Relaxed structures: BiSbSeTe2

In BiSbSeTe2, one Sb atom in 7 was replaced by Zn, Ge or Hf. All runs used one cell of 35 atoms, in which the atoms and the lattice relaxed.

BiSbSeTe2 (R3m), relaxed in rev-vdW-DF2 (VASP):
{"group": "R3m", "cell": {"a": 4.282, "c": 30.236}, "sites": [["Bi", "3a", 0, 0, 0.8933], ["Sb", "3a", 0, 0, 0.1064], ["Se", "3a", 0, 0, 0.4981], ["Te", "3a", 0, 0, 0.2861], ["Te", "3a", 0, 0, 0.716]]}

Zn substituting for Sb in BiSbSeTe2 (R3m), 1 in 7, relaxed in rev-vdW-DF2 (VASP):
{"group": "R3", "cell": {"a": 11.251, "c": 30.383}, "sites": [["Bi", "3a", 0, 0, 0.8951], ["Bi", "9b", 0.0422, 0.8041, 0.5597], ["Bi", "9b", 0.1424, 0.4305, 0.8934], ["Sb", "9b", 0.0482, 0.8084, 0.774], ["Sb", "9b", 0.1437, 0.427, 0.1076], ["Se", "3a", 0, 0, 0.4995], ["Se", "9b", 0.0477, 0.8116, 0.165], ["Se", "9b", 0.1409, 0.4287, 0.4991], ["Te", "3a", 0, 0, 0.2875], ["Te", "3a", 0, 0, 0.717], ["Te", "9b", 0.0473, 0.8095, 0.3833], ["Te", "9b", 0.0491, 0.8092, 0.9538], ["Te", "9b", 0.1395, 0.4242, 0.7176], ["Te", "9b", 0.143, 0.4289, 0.2866], ["Zn", "3a", 0, 0, 0.0809]]}

Ge substituting for Sb in BiSbSeTe2 (R3m), 1 in 7, relaxed in rev-vdW-DF2 (VASP):
{"group": "R3", "cell": {"a": 11.239, "c": 30.393}, "sites": [["Bi", "3a", 0, 0, 0.1061], ["Bi", "9b", 0.0475, 0.2381, 0.7736], ["Bi", "9b", 0.141, 0.7117, 0.1072], ["Ge", "3a", 0, 0, 0.8954], ["Sb", "9b", 0.0514, 0.2423, 0.5607], ["Sb", "9b", 0.1428, 0.7166, 0.8941], ["Se", "3a", 0, 0, 0.5016], ["Se", "9b", 0.0485, 0.2374, 0.1685], ["Se", "9b", 0.1445, 0.7145, 0.5018], ["Te", "3a", 0, 0, 0.284], ["Te", "3a", 0, 0, 0.7138], ["Te", "9b", 0.0457, 0.2299, 0.9497], ["Te", "9b", 0.0465, 0.2381, 0.3802], ["Te", "9b", 0.1425, 0.7147, 0.7132], ["Te", "9b", 0.143, 0.7152, 0.2841]]}

Hf substituting for Sb in BiSbSeTe2 (R3m), 1 in 7, relaxed in rev-vdW-DF2 (VASP):
{"group": "R3", "cell": {"a": 11.357, "c": 30.123}, "sites": [["Bi", "3a", 0, 0, 0.1078], ["Bi", "9b", 0.0504, 0.2405, 0.7721], ["Bi", "9b", 0.1473, 0.7181, 0.1072], ["Hf", "3a", 0, 0, 0.8849], ["Sb", "9b", 0.0446, 0.2384, 0.562], ["Sb", "9b", 0.144, 0.7173, 0.8947], ["Se", "3a", 0, 0, 0.5024], ["Se", "9b", 0.0483, 0.2391, 0.1687], ["Se", "9b", 0.1591, 0.7104, 0.5052], ["Te", "3a", 0, 0, 0.2833], ["Te", "3a", 0, 0, 0.713], ["Te", "9b", 0.0444, 0.2217, 0.947], ["Te", "9b", 0.0447, 0.2352, 0.3812], ["Te", "9b", 0.1423, 0.7121, 0.714], ["Te", "9b", 0.1428, 0.7151, 0.2842]]}
